Relaxed structures: B7N4P3

Sheets with different numbers of layers were taken from layered B7N4P3, stacked as in the bulk. Each sheet stands free in vacuum, and its atoms and in-plane lattice relaxed.

B7N4P3 (Cm), relaxed in rVV10 (our DFT code):
{"group": "Cm", "cell": {"a": 29.769, "b": 2.794, "c": 4.067, "beta": 92.72}, "sites": [["B", "2a", 0.0663, 0.5, 0.7114], ["B", "2a", 0.1533, 0, 0.4004], ["B", "2a", 0.2151, 0.5, 0.168], ["B", "2a", 0.3013, 0, 0.8293], ["B", "2a", 0.3609, 0.5, 0.5667], ["B", "2a", 0.4197, 0, 0.2878], ["B", "2a", 0.4801, 0.5, 0.0278], ["N", "2a", 0.1725, 0.5, 0.3286], ["N", "2a", 0.3203, 0.5, 0.7534], ["N", "2a", 0.3795, 0, 0.4775], ["N", "2a", 0.4382, 0.5, 0.1973], ["P", "2a", 0.0118, 0.5, 0.9034], ["P", "2a", 0.1004, 0, 0.6348], ["P", "2a", 0.2483, 0, 0.0622]]}

B7N4P3 (Cm), relaxed in r2SCAN+D3(BJ) (our DFT code):
{"group": "Cm", "cell": {"a": 29.47, "b": 2.772, "c": 4.029, "beta": 93.21}, "sites": [["B", "2a", 0.0663, 0.5, 0.7127], ["B", "2a", 0.1534, 0, 0.4003], ["B", "2a", 0.2151, 0.5, 0.1678], ["B", "2a", 0.3014, 0, 0.8283], ["B", "2a", 0.361, 0.5, 0.5666], ["B", "2a", 0.4197, 0, 0.2882], ["B", "2a", 0.4799, 0.5, 0.0292], ["N", "2a", 0.1725, 0.5, 0.3287], ["N", "2a", 0.3204, 0.5, 0.7535], ["N", "2a", 0.3795, 0, 0.478], ["N", "2a", 0.4381, 0.5, 0.1978], ["P", "2a", 0.0118, 0.5, 0.9042], ["P", "2a", 0.1003, 0, 0.6337], ["P", "2a", 0.2482, 0, 0.0596]]}

A sheet of B7N4P3 (Cm), 1 layer, unstable to distortion according to a learned potential, relaxed in HSE06+D3 (VASP):
14
Lattice="17.2412 0.0062 0 -0.2225 2.7548 0 0 0 13.383" pbc="T T F"
P 3.378 0.273 6.616
B 14.444 1.167 6.642
P 0.393 1.418 6.56
B 2.205 1.564 6.604
N 15 2.598 6.625
B 16.435 2.714 6.599
B 5.231 0.423 6.689
N 13.006 1.051 6.682
N 5.762 1.852 6.714
B 12.23 2.374 6.704
B 10.251 0.828 6.778
B 7.202 1.968 6.775
N 10.786 2.258 6.755
P 8.398 0.678 6.87

A sheet of B7N4P3 (Cm), 1 layer, unstable to distortion according to a learned potential, relaxed in rVV10 (our DFT code):
14
Lattice="17.3654 0.0022 0 -0.2248 2.7828 0 0 0 13.383" pbc="T T F"
P 0.397 1.433 6.528
B 14.55 1.175 6.633
B 2.222 1.58 6.611
N 15.114 2.621 6.614
B 16.562 2.738 6.584
P 3.399 0.275 6.651
B 5.262 0.425 6.719
N 13.102 1.058 6.676
N 5.802 1.869 6.743
B 12.314 2.395 6.699
B 10.318 0.833 6.772
B 7.255 1.986 6.785
N 10.862 2.278 6.751
P 8.455 0.683 6.85

A sheet of B7N4P3 (Cm), 1 layer, unstable to distortion according to a learned potential, relaxed in r2SCAN+D3(BJ) (our DFT code):
14
Lattice="17.2722 0.0039 0 -0.2233 2.7643 0 0 0 13.383" pbc="T T F"
P 3.381 0.273 6.624
B 14.472 1.169 6.646
P 0.393 1.423 6.559
B 2.208 1.57 6.606
N 15.029 2.605 6.628
B 16.468 2.721 6.6
B 5.237 0.423 6.694
N 13.031 1.053 6.687
N 5.771 1.857 6.718
B 12.251 2.381 6.708
P 8.411 0.679 6.846
B 10.268 0.829 6.774
B 7.215 1.974 6.771
N 10.806 2.264 6.755

A sheet of B7N4P3 (Cm), 2 layers, relaxed in HSE06+D3 (VASP):
28
Lattice="17.2363 0.0062 0 -0.2224 2.754 0 0 0 16.8796" pbc="T T F"
P 0.35 1.414 6.451
B 16.387 2.71 6.517
B 5.181 0.418 6.646
B 14.401 1.163 6.594
B 2.156 1.56 6.556
N 5.712 1.847 6.643
N 14.953 2.594 6.556
P 3.326 0.269 6.658
P 8.352 0.675 6.677
B 10.207 0.824 6.688
N 12.961 1.047 6.655
B 7.152 1.964 6.656
N 10.741 2.254 6.692
B 12.187 2.37 6.672
N 10.976 0.887 10.186
B 12.413 1.003 10.17
P 15.602 1.26 10.226
B 10.199 2.21 10.209
N 12.968 2.433 10.165
B 14.404 2.549 10.195
P 1.349 0.109 10.308
B 3.203 0.259 10.287
B 8.224 0.664 10.275
B 0.178 1.4 10.256
N 3.734 1.688 10.299
B 5.173 1.804 10.317
N 8.759 2.093 10.262
P 6.371 0.515 10.368

A sheet of B7N4P3 (Cm), 2 layers, relaxed in rVV10 (our DFT code):
28
Lattice="17.3682 0.0019 0 -0.2249 2.7838 0 0 0 16.8796" pbc="T T F"
P 0.348 1.429 6.5
B 14.507 1.172 6.643
B 2.171 1.576 6.597
N 15.068 2.618 6.6
B 16.514 2.735 6.558
P 3.343 0.27 6.715
B 5.211 0.421 6.683
P 8.406 0.679 6.712
B 10.272 0.83 6.735
N 13.057 1.055 6.709
N 5.751 1.866 6.675
B 7.203 1.983 6.685
N 10.815 2.275 6.741
B 12.271 2.392 6.727
N 11.067 0.894 10.138
B 12.515 1.011 10.119
N 13.078 2.457 10.114
B 14.527 2.574 10.146
B 8.284 0.669 10.223
P 15.727 1.27 10.174
B 0.187 1.416 10.221
N 8.829 2.114 10.213
B 10.278 2.231 10.16
P 1.362 0.11 10.297
B 3.227 0.261 10.255
P 6.421 0.519 10.307
N 3.768 1.705 10.265
B 5.219 1.823 10.273

A sheet of B7N4P3 (Cm), 2 layers, relaxed in r2SCAN+D3(BJ) (our DFT code):
28
Lattice="17.2646 0.0035 0 -0.2233 2.764 0 0 0 16.8796" pbc="T T F"
P 0.353 1.42 6.522
B 2.163 1.566 6.627
N 14.983 2.601 6.614
B 16.419 2.717 6.577
P 3.33 0.269 6.742
B 5.19 0.419 6.722
P 8.365 0.676 6.745
N 12.987 1.049 6.729
B 14.429 1.165 6.66
N 5.723 1.853 6.714
B 7.166 1.97 6.725
B 12.21 2.377 6.75
B 10.225 0.826 6.765
N 10.762 2.26 6.769
N 10.993 0.888 10.113
B 12.432 1.004 10.087
P 15.624 1.262 10.138
B 10.212 2.216 10.138
N 12.988 2.44 10.08
B 14.428 2.556 10.109
B 3.203 0.259 10.226
B 8.233 0.665 10.206
B 0.176 1.405 10.185
N 3.737 1.693 10.239
B 5.179 1.809 10.25
N 8.771 2.099 10.197
P 1.345 0.109 10.265
P 6.376 0.515 10.29
